Relaxed structures: W2Co3Al

Biaxial strain was applied to W2Co3Al in the (001) plane. Positive strain is tensile. Indices refer to the conventional cell of the ordered crystal (Cmmm). The atoms and the rest of the lattice relaxed, so that the only stress is the imposed one.

W2Co3Al (Cmmm), relaxed in r2SCAN+SOC:
{"group": "Cmmm", "cell": {"a": 4.219, "b": 12.995, "c": 2.706}, "sites": [["Al", "2a", 0, 0, 0], ["Co", "2c", 0, 0.5, 0.5], ["Co", "4j", 0, 0.1461, 0.5], ["W", "4i", 0, 0.3209, 0]]}

W2Co3Al (Cmmm), relaxed in HSE06:
{"group": "Cmmm", "cell": {"a": 4.2, "b": 12.98, "c": 2.687}, "sites": [["Al", "2a", 0, 0, 0], ["Co", "2c", 0, 0.5, 0.5], ["Co", "4j", 0, 0.144, 0.5], ["W", "4i", 0, 0.3199, 0]]}

W2Co3Al (Cmmm), -1.2% biaxial strain in the (001) plane, relaxed in r2SCAN:
{"group": "Cmmm", "cell": {"a": 4.168, "b": 12.84, "c": 2.731}, "sites": [["Al", "2a", 0, 0, 0], ["Co", "2c", 0, 0.5, 0.5], ["Co", "4j", 0, 0.1458, 0.5], ["W", "4i", 0, 0.3212, 0]]}

W2Co3Al (Cmmm), -1.2% biaxial strain in the (001) plane, relaxed in PBEsol:
{"group": "Cmmm", "cell": {"a": 4.159, "b": 12.788, "c": 2.732}, "sites": [["Al", "2a", 0, 0, 0], ["Co", "2c", 0, 0.5, 0.5], ["Co", "4j", 0, 0.1464, 0.5], ["W", "4i", 0, 0.3213, 0]]}

W2Co3Al (Cmmm), -1.2% biaxial strain in the (001) plane, relaxed in r2SCAN+SOC:
{"group": "Cmmm", "cell": {"a": 4.168, "b": 12.839, "c": 2.731}, "sites": [["Al", "2a", 0, 0, 0], ["Co", "2c", 0, 0.5, 0.5], ["Co", "4j", 0, 0.1457, 0.5], ["W", "4i", 0, 0.3212, 0]]}

W2Co3Al (Cmmm), -1.2% biaxial strain in the (001) plane, relaxed in HSE06:
{"group": "Cmmm", "cell": {"a": 4.15, "b": 12.823, "c": 2.712}, "sites": [["Al", "2a", 0, 0, 0], ["Co", "2c", 0, 0.5, 0.5], ["Co", "4j", 0, 0.1435, 0.5], ["W", "4i", 0, 0.32, 0]]}

W2Co3Al (Cmmm), -2.4% biaxial strain in the (001) plane, relaxed in r2SCAN:
{"group": "Cmmm", "cell": {"a": 4.118, "b": 12.684, "c": 2.763}, "sites": [["Al", "2a", 0, 0, 0], ["Co", "2c", 0, 0.5, 0.5], ["Co", "4j", 0, 0.1455, 0.5], ["W", "4i", 0, 0.3215, 0]]}

W2Co3Al (Cmmm), -2.4% biaxial strain in the (001) plane, relaxed in PBEsol:
{"group": "Cmmm", "cell": {"a": 4.109, "b": 12.632, "c": 2.769}, "sites": [["Al", "2a", 0, 0, 0], ["Co", "2c", 0, 0.5, 0.5], ["Co", "4j", 0, 0.1462, 0.5], ["W", "4i", 0, 0.3216, 0]]}

W2Co3Al (Cmmm), -2.4% biaxial strain in the (001) plane, relaxed in r2SCAN+SOC:
{"group": "Cmmm", "cell": {"a": 4.117, "b": 12.683, "c": 2.763}, "sites": [["Al", "2a", 0, 0, 0], ["Co", "2c", 0, 0.5, 0.5], ["Co", "4j", 0, 0.1455, 0.5], ["W", "4i", 0, 0.3215, 0]]}

W2Co3Al (Cmmm), -2.4% biaxial strain in the (001) plane, relaxed in HSE06:
{"group": "Cmmm", "cell": {"a": 4.099, "b": 12.668, "c": 2.739}, "sites": [["Al", "2a", 0, 0, 0], ["Co", "2c", 0, 0.5, 0.5], ["Co", "4j", 0, 0.1431, 0.5], ["W", "4i", 0, 0.3201, 0]]}

W2Co3Al (Cmmm), -3.6% biaxial strain in the (001) plane, relaxed in r2SCAN:
{"group": "Cmmm", "cell": {"a": 4.067, "b": 12.528, "c": 2.813}, "sites": [["Al", "2a", 0, 0, 0], ["Co", "2c", 0, 0.5, 0.5], ["Co", "4j", 0, 0.1455, 0.5], ["W", "4i", 0, 0.322, 0]]}

W2Co3Al (Cmmm), -3.6% biaxial strain in the (001) plane, relaxed in PBEsol:
{"group": "Cmmm", "cell": {"a": 4.058, "b": 12.477, "c": 2.82}, "sites": [["Al", "2a", 0, 0, 0], ["Co", "2c", 0, 0.5, 0.5], ["Co", "4j", 0, 0.1462, 0.5], ["W", "4i", 0, 0.3221, 0]]}

W2Co3Al (Cmmm), -3.6% biaxial strain in the (001) plane, relaxed in r2SCAN+SOC:
{"group": "Cmmm", "cell": {"a": 4.067, "b": 12.527, "c": 2.812}, "sites": [["Al", "2a", 0, 0, 0], ["Co", "2c", 0, 0.5, 0.5], ["Co", "4j", 0, 0.1456, 0.5], ["W", "4i", 0, 0.322, 0]]}

W2Co3Al (Cmmm), -3.6% biaxial strain in the (001) plane, relaxed in HSE06:
{"group": "Cmmm", "cell": {"a": 4.049, "b": 12.512, "c": 2.774}, "sites": [["Al", "2a", 0, 0, 0], ["Co", "2c", 0, 0.5, 0.5], ["Co", "4j", 0, 0.1428, 0.5], ["W", "4i", 0, 0.3203, 0]]}

W2Co3Al (Cmmm), -3.6% biaxial strain in the (001) plane, other dimensions held, relaxed in r2SCAN:
{"group": "Cmmm", "cell": {"a": 4.067, "b": 12.528, "c": 2.705}, "sites": [["Al", "2a", 0, 0, 0], ["Co", "2c", 0, 0.5, 0.5], ["Co", "4j", 0, 0.145, 0.5], ["W", "4i", 0, 0.3218, 0]]}

W2Co3Al (Cmmm), -3.6% biaxial strain in the (001) plane, other dimensions held, relaxed in PBEsol:
{"group": "Cmmm", "cell": {"a": 4.058, "b": 12.477, "c": 2.703}, "sites": [["Al", "2a", 0, 0, 0], ["Co", "2c", 0, 0.5, 0.5], ["Co", "4j", 0, 0.1456, 0.5], ["W", "4i", 0, 0.3218, 0]]}

W2Co3Al (Cmmm), -3.6% biaxial strain in the (001) plane, other dimensions held, relaxed in r2SCAN+SOC:
{"group": "Cmmm", "cell": {"a": 4.067, "b": 12.527, "c": 2.706}, "sites": [["Al", "2a", 0, 0, 0], ["Co", "2c", 0, 0.5, 0.5], ["Co", "4j", 0, 0.145, 0.5], ["W", "4i", 0, 0.3218, 0]]}

W2Co3Al (Cmmm), -3.6% biaxial strain in the (001) plane, other dimensions held, relaxed in HSE06:
{"group": "Cmmm", "cell": {"a": 4.049, "b": 12.512, "c": 2.688}, "sites": [["Al", "2a", 0, 0, 0], ["Co", "2c", 0, 0.5, 0.5], ["Co", "4j", 0, 0.1428, 0.5], ["W", "4i", 0, 0.3206, 0]]}
